Relaxed structures: PdSe2

A uniaxial stress strained PdSe2 along [111]. Positive strain is tensile. The atoms and the rest of the lattice relaxed, so that the only stress is the imposed one.

PdSe2 (Pa-3), -1% uniaxial strain along [111], relaxed in PBEsol (VASP):
{"group": "R-3", "cell": {"a": 8.733, "c": 10.552}, "sites": [["Pd", "3a", 0, 0, 0], ["Pd", "9e", 0, 0.5, 0], ["Se", "6c", 0, 0, 0.3842], ["Se", "18f", 0.0134, 0.7566, 0.8722]]}

PdSe2 (Pa-3), -2% uniaxial strain along [111], relaxed in PBEsol (VASP):
{"group": "R-3", "cell": {"a": 8.767, "c": 10.445}, "sites": [["Pd", "3b", 0, 0, 0.5], ["Pd", "9d", 0, 0.5, 0.5], ["Se", "6c", 0, 0, 0.1165], ["Se", "18f", 0.0137, 0.7566, 0.3727]]}

PdSe2 (Pa-3), -3% uniaxial strain along [111], relaxed in PBEsol (VASP):
{"group": "R-3", "cell": {"a": 8.801, "c": 10.339}, "sites": [["Pd", "3a", 0, 0, 0], ["Pd", "9e", 0, 0.5, 0], ["Se", "6c", 0, 0, 0.3828], ["Se", "18f", 0.0141, 0.7566, 0.8733]]}

PdSe2 (Pa-3), -3% uniaxial strain along [111], other dimensions held, relaxed in PBEsol (VASP):
{"group": "R-3", "cell": {"a": 8.702, "c": 10.339}, "sites": [["Pd", "3b", 0, 0, 0.5], ["Pd", "9d", 0, 0.5, 0.5], ["Se", "6c", 0, 0, 0.1182], ["Se", "18f", 0.0117, 0.7555, 0.3736]]}
